Relaxed structures: InAlAsP

One point defect at a time was put into InAlAsP: P-on-Al antisite; P interstitial. The perfect cell has 36 atoms. Its lattice was held, and the atoms relaxed.

A neutral P-on-Al antisite in InAlAsP (P3m1), 36-atom cell, relaxed in r2SCAN (VASP):
{"group": "R3m", "cell": {"a": 12.254, "c": 20.139}, "sites": [["Al", "3a", 0, 0, 0.3845], ["Al", "3a", 0, 0, 0.7211], ["Al", "18c", 0.0002, 0.3367, 0.053], ["As", "9b", 0.2169, 0.4338, 0.7569], ["As", "9b", 0.2213, 0.1107, 0.4247], ["As", "9b", 0.2213, 0.1107, 0.7614], ["In", "9b", 0.2207, 0.1104, 0.5558], ["In", "9b", 0.2216, 0.4432, 0.56], ["In", "9b", 0.2219, 0.4438, 0.888], ["P", "3a", 0, 0, 0.0552], ["P", "3a", 0, 0, 0.2664], ["P", "3a", 0, 0, 0.6034], ["P", "3a", 0, 0, 0.9418], ["P", "18c", 0.001, 0.3357, 0.9356]]}

A neutral P-on-Al antisite in InAlAsP (P3m1), 36-atom cell, relaxed in PBE (VASP):
{"group": "R3m", "cell": {"a": 12.371, "c": 20.312}, "sites": [["Al", "3a", 0, 0, 0.3845], ["Al", "3a", 0, 0, 0.7209], ["Al", "18c", 0.0001, 0.3367, 0.0529], ["As", "9b", 0.2177, 0.4353, 0.7566], ["As", "9b", 0.2212, 0.1106, 0.7613], ["As", "9b", 0.2213, 0.1106, 0.4246], ["In", "9b", 0.2208, 0.1104, 0.5561], ["In", "9b", 0.2215, 0.443, 0.5602], ["In", "9b", 0.2219, 0.4438, 0.8883], ["P", "3a", 0, 0, 0.0545], ["P", "3a", 0, 0, 0.2666], ["P", "3a", 0, 0, 0.6034], ["P", "3a", 0, 0, 0.9415], ["P", "18c", 0.001, 0.3357, 0.9357]]}

A neutral P interstitial in InAlAsP (P3m1), 36-atom cell, spin-polarized, relaxed in r2SCAN (VASP):
37
Lattice="0 -7.0749 -6.7131 -6.127 -3.5375 6.7131 -6.127 3.5375 -6.7131" pbc="T T T"
As -4.109 -4.79 -10.79
As -8.155 -4.746 -10.837
As -6.11 -1.236 -10.843
P -6.092 -5.969 -7.668
P -1.973 -5.926 -7.732
P -8.128 -2.413 -7.665
P -4.061 -2.414 -7.672
P -6.08 1.134 -7.668
P -10.14 -5.926 -7.623
In -4.039 -4.784 -6.798
In -8.096 -4.757 -6.693
In -6.097 -1.223 -6.745
As -7.079 -7.392 -4.496
As -4.035 -4.774 -4.146
As -8.227 -4.588 -4.065
As -10.16 -1.268 -4.073
As -2.078 -1.328 -4.108
As -6.107 -1.222 -4.097
Al -10.192 -5.935 -3.323
Al -2.013 -5.941 -3.31
Al -4.081 -2.455 -3.347
Al -8.162 -2.333 -3.291
Al -6.139 1.135 -3.32
Al -6.133 -5.624 -3.222
P -8.202 -2.433 -0.951
P -3.986 -2.434 -0.991
P -6.069 -5.889 -0.901
In -6.094 -1.333 -0.205
In -6.079 -8.282 -0.07
In -1.984 -1.198 -0.061
In -8.154 -4.778 -0.015
In -4.01 -4.75 0.02
In -10.188 -1.206 0.009
P -5.951 -2.297 2.308
Al -8.163 -2.509 3.326
Al -6.106 -5.96 3.391
Al -3.948 -2.488 3.457

A neutral P interstitial in InAlAsP (P3m1), 36-atom cell, spin-polarized, relaxed in PBE (VASP):
37
Lattice="0 -7.1423 -6.7705 -6.1854 -3.5711 6.7705 -6.1854 3.5711 -6.7705" pbc="T T T"
As -8.239 -4.792 -10.928
As -4.131 -4.826 -10.88
As -6.164 -1.246 -10.926
P -1.99 -5.978 -7.783
P -10.238 -5.979 -7.69
P -6.148 -6.024 -7.738
P -8.206 -2.435 -7.731
P -4.097 -2.434 -7.736
P -6.137 1.148 -7.733
In -4.081 -4.825 -6.859
In -8.172 -4.804 -6.76
In -6.156 -1.234 -6.812
As -7.184 -7.478 -4.55
As -4.082 -4.829 -4.178
As -8.294 -4.636 -4.103
As -10.255 -1.275 -4.108
As -2.091 -1.334 -4.138
As -6.16 -1.229 -4.134
Al -4.121 -2.482 -3.371
Al -10.279 -5.984 -3.345
Al -2.03 -5.996 -3.335
Al -8.233 -2.353 -3.323
Al -6.198 1.15 -3.346
Al -6.202 -5.712 -3.242
P -8.28 -2.456 -0.967
P -4.025 -2.453 -1.001
P -6.126 -5.947 -0.903
In -6.157 -1.343 -0.209
In -6.133 -8.358 -0.064
In -2.003 -1.21 -0.065
In -8.228 -4.819 -0.019
In -4.048 -4.791 0.013
In -10.281 -1.214 0.002
P -6.017 -2.356 2.303
Al -6.157 -6.013 3.425
Al -8.224 -2.525 3.381
Al -4.008 -2.504 3.487
